Relaxed structures: Mg4ZnIn5

Films of Mg4ZnIn5 were cut with (001) or (100) faces. Each has the bulk's composition, and bare surfaces. Indices refer to the conventional cell of the ordered crystal (P-1). The in-plane lattice was held at the bulk's, and all atoms relaxed.

Mg4ZnIn5 (P-1), relaxed in r2SCAN+D3(BJ)-ATM:
{"group": "P-1", "cell": {"a": 5.383, "b": 6.267, "c": 7.133, "alpha": 75.56, "beta": 74.83, "gamma": 73.68}, "sites": [["In", "1c", 0, 0.5, 0], ["In", "2i", 0.2028, 0.8104, 0.6076], ["In", "2i", 0.3832, 0.6167, 0.2044], ["Mg", "2i", 0.2028, 0.2979, 0.6047], ["Mg", "2i", 0.3993, 0.1062, 0.1902], ["Zn", "1a", 0, 0, 0]]}

The (001) surface of Mg4ZnIn5 (P-1), 13.5 Å film, relaxed in r2SCAN:
20
Lattice="6.308 -0.0123 0 -1.5032 5.1989 0 0 0 25.1224" pbc="T T F"
In 5.208 3.377 6.575
Mg 1.94 3.47 6.777
Mg 0.369 0.963 7.713
In 3.463 1.056 7.67
Zn 0.35 3.915 9.288
In 3.627 3.962 9.257
Mg 1.99 1.517 10.386
In 5.201 1.56 10.515
In 1.887 4.269 11.825
Mg -1.163 4.314 11.922
Mg 3.579 1.801 13.2
In 0.529 1.846 13.298
In 3.524 4.542 14.607
Mg 0.426 4.598 14.737
Zn 2.067 2.199 15.834
In 5.097 2.14 15.866
Mg 2.048 5.151 17.41
In -1.046 5.059 17.453
Mg 0.477 2.644 18.345
In 3.517 2.725 18.547

The (001) surface of Mg4ZnIn5 (P-1), 13.5 Å film, relaxed in PBEsol:
20
Lattice="6.2856 0.001 0 -1.4869 5.1736 0 0 0 25.1224" pbc="T T F"
In 5.188 3.406 6.606
Mg 1.942 3.482 6.743
Mg 0.372 0.993 7.733
In 3.459 1.072 7.68
Zn 0.362 3.896 9.281
In 3.595 3.957 9.266
Mg 1.997 1.495 10.392
In 5.193 1.577 10.514
In 1.887 4.249 11.831
Mg -1.161 4.298 11.921
Mg 3.582 1.795 13.201
In 0.534 1.845 13.291
In 3.514 4.517 14.608
Mg 0.424 4.599 14.73
Zn 2.059 2.198 15.841
In 5.111 2.138 15.857
In -1.038 5.022 17.442
Mg 2.049 5.1 17.39
Mg 0.479 2.611 18.379
In 3.518 2.688 18.516

The (001) surface of Mg4ZnIn5 (P-1), 13.5 Å film, relaxed in r2SCAN+D3(BJ)-ATM:
20
Lattice="6.2667 -0.016 0 -1.4964 5.1696 0 0 0 25.1224" pbc="T T F"
In 5.168 3.355 6.579
Mg 1.937 3.44 6.767
Mg 0.36 0.962 7.748
In 3.435 1.034 7.699
Zn 0.357 3.88 9.291
In 3.6 3.921 9.265
Mg 1.976 1.499 10.406
In 5.164 1.536 10.533
In 1.878 4.243 11.827
Mg -1.152 4.282 11.919
Mg 3.55 1.795 13.204
In 0.519 1.834 13.295
In 3.501 4.525 14.589
Mg 0.422 4.579 14.717
Zn 2.041 2.198 15.831
In 5.064 2.14 15.858
In -1.038 5.044 17.423
Mg 2.038 5.115 17.374
Mg 0.461 2.638 18.356
In 3.496 2.707 18.544

The (100) surface of Mg4ZnIn5 (P-1), 10.1 Å film, relaxed in r2SCAN:
20
Lattice="7.1752 0.0009 0 -1.588 6.1049 0 0 0 22.1016" pbc="T T F"
In 5.54 2.868 6.446
Mg 4.884 5.887 6.711
In 2.688 3.951 7.434
Mg 3.452 0.773 7.53
In 0.644 1.883 8.362
Zn -0.156 4.883 8.514
Mg 4.955 2.903 9.48
In 4.073 5.858 9.678
In 2.761 0.732 10.519
Mg 1.895 3.825 10.523
In -0.129 1.843 11.582
Mg -0.851 4.855 11.578
In 4.146 2.822 12.423
Mg 3.265 5.777 12.621
Zn 1.2 3.796 13.588
In 1.988 0.692 13.74
Mg 6.355 1.802 14.571
In 5.532 4.729 14.668
Mg 3.335 2.793 15.39
In 2.68 5.812 15.656

The (100) surface of Mg4ZnIn5 (P-1), 10.1 Å film, relaxed in PBEsol:
20
Lattice="7.1471 -0.0005 0 -1.583 6.083 0 0 0 22.1016" pbc="T T F"
In 5.538 2.874 6.502
Mg 4.867 5.871 6.707
Mg 3.429 0.777 7.509
In 2.653 3.942 7.456
In 0.639 1.853 8.402
Zn -0.159 4.859 8.525
Mg 4.918 2.873 9.499
In 4.068 5.83 9.67
In 2.75 0.722 10.508
Mg 1.891 3.809 10.53
In -0.129 1.843 11.594
Mg -0.853 4.839 11.571
In 4.118 2.816 12.432
Mg 3.267 5.774 12.603
Zn 1.197 3.789 13.577
In 1.982 0.711 13.7
Mg 6.34 1.787 14.592
In 5.533 4.705 14.646
Mg 3.319 2.776 15.394
In 2.647 5.773 15.599

The (100) surface of Mg4ZnIn5 (P-1), 10.1 Å film, relaxed in r2SCAN+D3(BJ)-ATM:
20
Lattice="7.1341 0.0088 0 -1.5722 6.0663 0 0 0 22.1016" pbc="T T F"
In 5.522 2.863 6.454
Mg 4.866 5.866 6.712
In 2.673 3.931 7.44
Mg 3.428 0.777 7.534
In 0.64 1.872 8.381
Zn -0.154 4.854 8.533
Mg 4.927 2.883 9.487
In 4.064 5.824 9.676
In 2.749 0.731 10.518
Mg 1.89 3.805 10.525
In -0.129 1.831 11.584
Mg -0.842 4.823 11.576
In 4.118 2.813 12.425
Mg 3.255 5.753 12.615
Zn 1.202 3.774 13.568
In 1.98 0.689 13.721
Mg 6.326 1.794 14.567
In 5.509 4.705 14.661
Mg 3.316 2.771 15.389
In 2.66 5.774 15.648
